Monoclinic KCr3As5O19 from first principles

The starting structure is that of CsTi3P5O19 (Cm), with Ti replaced by Cr, P replaced by As, and Cs replaced by K.

Method
VASP relaxed the atoms and the lattice in PBE+U, with PBE PAW potentials (O, K_sv, Cr_pv, As), a 520 eV cutoff, Gaussian smearing of 0.05 eV, U = 3.7 eV on Cr d and 3×3×4 k-points along the computed cell's own vectors. r2SCAN was run once at that geometry, with no U, from the same starting spins. Its potential for Cr has the 3p shell in the core. The spins are collinear and spin–orbit coupling is left out, so no moment has an orbital part. An atom's moment is the part within a sphere round it, so the atoms' moments needn't add up to the cell's. In a test, such moments on V to Ni lay typically 0.2 to 0.4 μB from measured ordered moments. In a test, a search of spin orders like the one below ended with antiparallel spins for three in four known antiferromagnets, and with parallel ones for seven in eight ferromagnets.

Computing times, on virtual CPUs of a shared Intel Xeon server
Method | k-points | Work | Runs | Total CPU time
PBE+U (VASP) | 3×3×4 | 1 cell of 28 atoms, relaxed | 6 | 9.3 h
r2SCAN (VASP) | 3×3×4 | 1 cell of 28 atoms, fixed geometry | 1 | 71 min
A total includes any relaxation, mostly from another method's geometry, and further runs for band edges, spin states, other properties or references, whose cells and meshes can differ.

A machine-learned potential finds that the relaxed structure, once disturbed, distorts and gains about 8 meV per atom or more. In a metal, r2SCAN tends to overstate moments. The PBE+U formation energy is against the pure elements, each relaxed by the same method but with no U on Cr. It includes the fitted corrections of Wang et al. (2021) that the Materials Project uses: −0.687 eV for each O and −1.999 eV for each Cr. In a test on known compounds, such values lay typically 0.05 eV per atom from measured enthalpies, and over 0.18 in one case of ten. It doesn't show whether the crystal is stable against other compounds.

Structure
The crystal is monoclinic (Cm). Its 28-atom cell in extended XYZ format, in Å:
28
Lattice="4.6397 -7.2569 0.1648 4.6397 7.2569 0.1648 -1.4956 0 6.3049" pbc="T T T"
O 4.961 1.484 1.742
O 2.565 -2.203 3.227
O 1.893 -1.532 5.715
O 3.362 3.734 1.057
O 1.063 1.989 1.171
O 7.165 0 0.929
O 4.711 -1.289 4.774
O 6.68 0 3.485
O 2.796 0 1.533
O 4.711 1.289 4.774
O 3.362 -3.734 1.057
O 3.874 -3.634 5.351
O 2.623 -5.897 5.452
O 1.893 1.532 5.715
O 2.565 2.203 3.227
O 4.961 -1.484 1.742
O 1.063 -1.989 1.171
O 2.623 5.897 5.452
O 3.874 3.634 5.351
K 0.137 0 3.476
Cr 3.073 -1.776 1.364
Cr 5.959 0 5.341
Cr 3.073 1.776 1.364
As 4.56 4.658 0.255
As 4.56 -4.658 0.255
As 5.826 0 2.001
As 3.219 2.085 4.787
As 3.219 -2.085 4.787

Spin moments in μB, in the same order of atoms:
PBE+U: −0.01 −0.03 −0.02 −0.07 −0.02 −0.02 −0.02 −0.02 −0.57 −0.02 −0.07 0.00 −0.05 −0.02 −0.03 −0.01 −0.02 −0.05 0.00 0.00 2.44 2.09 2.44 0.01 0.01 0.02 0.01 0.01
r2SCAN: 0.02 −0.01 0.00 −0.04 0.00 0.01 −0.01 0.00 −0.52 −0.01 −0.04 0.00 −0.05 0.00 −0.01 0.02 0.00 −0.05 0.00 0.00 2.24 2.02 2.24 0.02 0.02 0.02 0.02 0.02

Results
Net spin moment of the 28-atom cell: PBE+U gives 6.00 μB, r2SCAN gives 5.99 μB
Formation energy: PBE+U gives −1.762 eV/atom
Volume: PBE+U gives 15.29 Å³ per atom

In PBE+U the state given has antiparallel spins that don't cancel, and no gap or one of under 0.1 eV. Its spins started with sizes of 4 μB on Cr. The crystal was first relaxed from a start with parallel spins, and two other patterns of signs were then tried at that geometry. The first state is the one given. The nearest other had antiparallel spins that don't cancel, with a net moment of 2.02 μB for this cell, and lay 3 meV per atom of Cr above it. So small a difference leaves the true order open. The relaxation kept the symmetry of the atoms and their starting spins. Any distortions of under 0.02 Å were then averaged out.